Relaxed structures: ZrTaSi4

Films of ZrTaSi4 with (110) faces were cut to different thicknesses. Each has the bulk's composition, and bare surfaces. Indices refer to the conventional cell of the ordered crystal (F222). The in-plane lattice was held at the bulk's, and all atoms relaxed.

The (110) surface of ZrTaSi4 (F222), 4.3 Å film, relaxed in PBEsol (GPAW):
12
Lattice="8.7707 0 0 0 4.883 0 0 0 16.4551" pbc="T T F"
Si 3.66 1.862 7.043
Si 7.303 1.861 7.056
Zr 5.478 4.303 7.063
Si 2.606 4.304 7.192
Si 8.364 4.303 7.173
Ta 1.094 1.862 7.583
Ta 5.48 1.863 8.872
Si 3.978 4.305 9.282
Si 6.992 4.303 9.263
Si 2.918 1.864 9.399
Si 8.045 1.862 9.412
Zr 1.093 4.305 9.392

The (110) surface of ZrTaSi4 (F222), 6.4 Å film, relaxed in PBEsol (GPAW):
18
Lattice="8.7707 0 0 0 4.883 0 0 0 18.5815" pbc="T T F"
Si 2.316 0.694 6.403
Si 4.336 2.08 6.553
Zr 6.533 3.576 7.124
Ta 0.029 1.21 7.424
Si 4.427 0.022 7.906
Si 2.167 2.571 7.913
Si 8.733 3.626 8.517
Si 6.543 1.172 8.555
Zr 2.162 0.042 9.291
Ta 4.413 2.483 9.291
Si 6.543 3.795 10.026
Si 8.733 1.34 10.065
Si 4.427 0.062 10.675
Si 2.167 2.396 10.669
Ta 0.029 3.757 11.158
Zr 6.533 1.391 11.457
Si 4.336 2.886 12.029
Si 2.316 4.273 12.178

The (110) surface of ZrTaSi4 (F222), 8.5 Å film, relaxed in PBEsol (GPAW):
24
Lattice="8.7707 0 0 0 4.883 0 0 0 20.7079" pbc="T T F"
Si 2.384 0.531 6.501
Si 4.267 2.308 6.618
Zr 6.563 3.604 7.05
Ta 0.049 1.233 7.333
Si 2.19 2.586 7.932
Si 4.385 4.868 7.877
Si 6.527 1.165 8.433
Si 8.766 3.661 8.471
Zr 2.175 0.071 9.319
Ta 4.378 2.43 9.357
Si 8.753 1.392 9.938
Si 6.573 3.774 9.852
Si 4.367 4.816 10.77
Si 2.188 2.434 10.856
Zr 6.561 1.254 11.389
Ta 8.763 3.778 11.351
Si 4.381 2.547 12.237
Si 2.142 0.16 12.275
Si 0 1.34 12.831
Si 6.575 3.622 12.776
Ta 4.434 0.092 13.375
Zr 2.177 2.604 13.658
Si 8.653 3.9 14.09
Si 6.77 0.793 14.207
